CsBeBr3 (C2/m)

This crystal was modelled from CsBeCl3 (C2/m) by replacing Cl by Br.

Method
The geometry is from r2SCAN (our DFT code, 500 eV cutoff) under symmetry constraints. Single-point runs followed with the hybrid HSE06 (our DFT code). Values from PBEsol (our DFT code) and the machine-learned potential PET-OMat-S follow a separate relaxation.

Computing times, on virtual CPUs of a shared Intel Xeon server
Method | k-points | One run
r2SCAN (our DFT code) | 4×4×4 | 1.7 min on 1 CPU
PBEsol (our DFT code) | 4×4×4 | 41 s on 1 CPU
RS-DDH (VASP) | 2×2×3 | not given
HSE06 (our DFT code) | 2×2×3 | 76 s on 1 CPU
HSE06+BSE (VASP) | 3×3×4 | not given
PET-OMat-S | n/a | under 1 s on 1 CPU
One run is the wall time to compute the 10-atom cell from scratch, at fixed geometry with those k-points, plus any analysis of its bands, orbitals and charges, which differs between methods. One run of RS-DDH (VASP) leaves out the run for its permittivity. The time of a method with +BSE in its name includes its semilocal bands and screening, but not the run whose gap it borrows.

The formation energy's elemental references include the Br2 molecule.

Structure
data_CsBeBr3
_symmetry_space_group_name_H-M 'C2/m'
_symmetry_Int_Tables_number 12
_cell_length_a 11.888
_cell_length_b 9.565
_cell_length_c 5.927
_cell_angle_alpha 90
_cell_angle_beta 91.65
_cell_angle_gamma 90
loop_
_atom_site_label
_atom_site_fract_x
_atom_site_fract_y
_atom_site_fract_z
Be1 0 0.3462 0
Br1 0.3986 0 0.1964
Br2 0.1057 0.2214 0.2203
Cs1 0.1734 0 0.7273

Be has 4 Br at 2.15 to 2.25 Å.

Properties
Property | r2SCAN | HSE06 | PBEsol | PET-OMat-S
Band gap (eV) | 5.52 | 6.02 | 4.77 | n/a
Formation energy (eV/atom) | −1.691 | n/a | −1.524 | −1.537
Volume per atom (Å³) | 33.68 | n/a | 32.42 | 36.31
Mean static permittivity | 5.4 | n/a | 6.0 | n/a
Bulk modulus (GPa) | n/a | n/a | 10 | 7
Harmonic-mean electron mass (m_e) | 0.350 | n/a | 0.329 | n/a
Long-wavelength refractive index | 1.66 | n/a | 1.74 | n/a
Shear modulus (GPa) | n/a | n/a | 4 | 3
Debye temperature from elasticity (K) | n/a | n/a | 111 | 95

In r2SCAN the gap is indirect; the valence edge is mainly Br p. Excitons were added by the Bethe-Salpeter equation (HSE06+BSE, in VASP), on PBEsol bands moved rigidly to the gap of HSE06. The equation's k-mesh and limited bands can put its refractive index 5% off, or 10% near the absorption edge. HSE06's gap is often 1 to 3 eV too narrow in a wide-gap crystal, and about 1 eV in a thin film, which puts the excitons too low by as much, and an index up to 15% too high. In HSE06+BSE, the mean refractive index at 589 nm is 1.87.

Stability
At 0 K, r2SCAN finds no imaginary vibration at the zone centre.